Relaxed structures: ScOF

The amount of Cl in ScOF was varied, by putting it in place of one O atom in cells of 24 and 12 atoms. In each cell the atoms and the lattice relaxed.

ScOF (P41212), relaxed in r2SCAN:
{"group": "P4_12_12", "cell": {"a": 4.868, "c": 6.384}, "sites": [["F", "4a", 0.2031, 0.7969, 0.75], ["O", "4a", 0.1827, 0.8173, 0.25], ["Sc", "4a", 0.0336, 0.0336, 0]]}

ScOF (P41212), relaxed in PBEsol:
{"group": "P4_12_12", "cell": {"a": 4.863, "c": 6.346}, "sites": [["F", "4a", 0.2021, 0.7979, 0.75], ["O", "4a", 0.1825, 0.8175, 0.25], ["Sc", "4a", 0.0345, 0.0345, 0]]}

ScOF (P41212), relaxed in r2SCAN+D3(BJ)-ATM:
{"group": "P4_12_12", "cell": {"a": 4.853, "c": 6.379}, "sites": [["F", "4a", 0.2035, 0.7965, 0.75], ["O", "4a", 0.1828, 0.8172, 0.25], ["Sc", "4a", 0.033, 0.033, 0]]}

Cl substituting for O in ScOF (P41212), 12.5% Cl, spin-polarized, relaxed in r2SCAN:
24
Lattice="-4.834 4.834 0.0269 -5.1007 -5.1007 0 4.9499 0.1508 6.4847" pbc="T T T"
Cl -3.605 -3.605 0
F -6.514 -1.68 0.013
F -1.691 -1.691 0
Sc -0.218 -0.218 0
Sc -4.719 0.115 0.013
O -3.342 1.492 0.013
F -5.875 0.966 1.644
Sc -2.577 2.573 1.592
O -3.999 -0.897 1.656
F -1.117 0.903 1.702
O -4.072 3.841 1.671
Sc -2.565 -2.21 1.855
O -1.426 3.433 3.07
F -3.49 -3.497 3.239
Sc -5.149 -0.264 3.246
Sc -0.148 -0.164 3.266
F -3.381 1.495 3.273
O -1.552 -1.542 3.442
Sc -2.094 2.42 4.657
O -1.144 -4.188 4.84
F -4.081 -1.233 4.81
Sc -2.412 -2.693 4.92
F 1.082 -0.89 4.868
O -0.781 0.986 4.856

Cl substituting for O in ScOF (P41212), 12.5% Cl, spin-polarized, relaxed in PBEsol:
24
Lattice="-4.8267 4.8267 0.0238 -5.1157 -5.1157 0 4.9557 0.16 6.4318" pbc="T T T"
Cl -3.613 -3.613 0
F -6.537 -1.71 0.012
F -1.678 -1.678 0
Sc -0.209 -0.209 0
Sc -4.712 0.115 0.012
O -3.347 1.48 0.012
O -4.003 -0.911 1.642
F -5.877 0.945 1.629
Sc -2.578 2.569 1.573
O -4.064 3.847 1.644
F -1.106 0.896 1.659
Sc -2.573 -2.221 1.845
O -1.419 3.43 3.036
F -3.491 -3.493 3.212
Sc -5.166 -0.297 3.217
Sc -0.168 -0.179 3.239
F -3.364 1.496 3.244
O -1.557 -1.548 3.42
Sc -2.092 2.414 4.611
O -1.14 -4.193 4.812
F -4.091 -1.235 4.797
F 1.074 -0.89 4.827
O -0.782 0.984 4.813
Sc -2.418 -2.707 4.882

Cl substituting for O in ScOF (P41212), 12.5% Cl, spin-polarized, relaxed in r2SCAN+D3(BJ)-ATM:
24
Lattice="-4.821 4.821 0.027 -5.065 -5.065 0 4.9255 0.1395 6.4827" pbc="T T T"
Cl -3.579 -3.579 0
F -1.682 -1.682 0
F -6.466 -1.645 0.014
Sc -0.218 -0.218 0
Sc -4.711 0.11 0.014
O -3.332 1.489 0.014
F -5.851 0.975 1.644
Sc -2.569 2.564 1.59
O -3.976 -0.886 1.656
F -1.112 0.903 1.697
O -4.06 3.83 1.669
Sc -2.543 -2.196 1.857
O -1.424 3.424 3.065
F -3.477 -3.485 3.238
Sc -5.109 -0.238 3.247
Sc -0.133 -0.149 3.263
F -3.381 1.483 3.271
O -1.537 -1.528 3.445
Sc -2.091 2.417 4.652
O -1.131 -4.165 4.841
F -4.057 -1.217 4.813
Sc -2.397 -2.674 4.92
F 1.079 -0.891 4.866
O -0.781 0.985 4.854

Cl substituting for O in ScOF (P41212), 12.5% Cl, spin-polarized, relaxed in HSE06 (doubtful: this method may have relaxed the cell to another structure than the given one):
24
Lattice="-4.8232 4.8232 0.0145 -5.4788 -5.4788 0 5.1416 0.3372 6.3842" pbc="T T T"
Cl -3.854 -3.854 0
F -6.958 -2.134 0.007
F -1.774 -1.774 0
Sc -0.171 -0.171 0
Sc -4.708 0.115 0.007
O -3.35 1.474 0.007
O -4.195 -1.058 1.594
F -6.033 0.776 1.576
Sc -2.577 2.574 1.586
O -4.076 3.821 1.721
Sc -2.758 -2.372 1.766
F -1.166 0.858 1.788
F -3.597 -3.615 3.131
Sc -5.509 -0.635 3.137
O -1.381 3.43 3.075
O -1.731 -1.699 3.324
Sc -0.316 -0.349 3.262
F -3.297 1.563 3.267
F -4.303 -1.484 4.611
Sc -2.053 2.402 4.633
O -1.339 -4.394 4.677
Sc -2.586 -2.895 4.813
F 1.094 -0.872 4.823
O -0.739 0.965 4.805

Cl substituting for O in ScOF (P41212), 25% Cl, spin-polarized, relaxed in r2SCAN:
12
Lattice="5.1738 0.3712 -0.0187 0.3712 5.1738 0.0187 -0.0246 0.0246 6.483" pbc="T T T"
Cl 1.631 1.631 0
F 3.857 3.857 0
Sc 5.382 5.382 0
F 4.128 1.344 1.647
O 1.212 4.306 1.663
Sc 2.764 3.089 1.763
F 1.89 1.915 3.241
O 3.902 3.927 3.241
Sc 5.273 5.298 3.241
Sc 3.064 2.788 4.72
O 4.282 1.236 4.82
F 1.319 4.153 4.836

Cl substituting for O in ScOF (P41212), 25% Cl, spin-polarized, relaxed in PBEsol:
12
Lattice="5.201 0.4111 -0.0041 0.4111 5.201 0.0041 -0.0052 0.0052 6.3826" pbc="T T T"
Cl 1.638 1.638 0
F 3.956 3.956 0
Sc 5.462 5.462 0
F 4.156 1.351 1.617
O 1.259 4.329 1.622
Sc 2.806 3.115 1.71
F 1.954 1.96 3.191
O 3.943 3.948 3.191
Sc 5.307 5.312 3.191
Sc 3.109 2.811 4.672
O 4.324 1.265 4.761
F 1.346 4.161 4.766

Cl substituting for O in ScOF (P41212), 25% Cl, spin-polarized, relaxed in r2SCAN+D3(BJ)-ATM:
12
Lattice="5.1366 0.3434 -0.0222 0.3434 5.1366 0.0222 -0.0293 0.0293 6.4878" pbc="T T T"
Cl 1.612 1.612 0
F 3.797 3.797 0
Sc 5.31 5.31 0
F 4.098 1.325 1.646
O 1.185 4.273 1.664
Sc 2.727 3.051 1.773
F 1.838 1.867 3.244
O 3.863 3.893 3.244
Sc 5.236 5.265 3.244
Sc 3.022 2.757 4.715
O 4.244 1.214 4.824
F 1.296 4.128 4.842
